Relaxed structures: BaLaCuS2Se

In BaLaCuS2Se, every La atom was replaced by Pr, Lu or Bi. Each began in the structure of BaLaCuS2Se, and the atoms and the lattice relaxed within its symmetry.

BaLuCuS2Se (Cmcm), relaxed in PBEsol (VASP):
{"group": "Cmcm", "cell": {"a": 3.959, "b": 13.559, "c": 10.204}, "sites": [["Ba", "4c", 0, 0.2429, 0.75], ["Cu", "4c", 0, 0.4678, 0.25], ["Lu", "4a", 0, 0, 0], ["S", "8f", 0, 0.3731, 0.063], ["Se", "4c", 0, 0.075, 0.25]]}

BaBiCuS2Se (Cmcm), relaxed in PBEsol (VASP):
{"group": "Cmcm", "cell": {"a": 4.085, "b": 13.507, "c": 10.678}, "sites": [["Ba", "4c", 0, 0.2416, 0.75], ["Bi", "4a", 0, 0, 0], ["Cu", "4c", 0, 0.4668, 0.25], ["S", "8f", 0, 0.3668, 0.0706], ["Se", "4c", 0, 0.0761, 0.25]]}

BaLuCuS2Se (Cmcm), held on the lattice of BaLaCuS2Se, relaxed in r2SCAN (VASP):
{"group": "Cmcm", "cell": {"a": 4.188, "b": 13.771, "c": 11.117}, "sites": [["Ba", "4c", 0, 0.2369, 0.75], ["Cu", "4c", 0, 0.4731, 0.25], ["Lu", "4a", 0, 0, 0], ["S", "8f", 0, 0.3818, 0.072], ["Se", "4c", 0, 0.0753, 0.25]]}

BaLuCuS2Se (Cmcm), held on the lattice of BaLaCuS2Se, relaxed in PBEsol (VASP):
{"group": "Cmcm", "cell": {"a": 4.131, "b": 13.55, "c": 10.98}, "sites": [["Ba", "4c", 0, 0.2354, 0.75], ["Cu", "4c", 0, 0.4743, 0.25], ["Lu", "4a", 0, 0, 0], ["S", "8f", 0, 0.3806, 0.0724], ["Se", "4c", 0, 0.0768, 0.25]]}
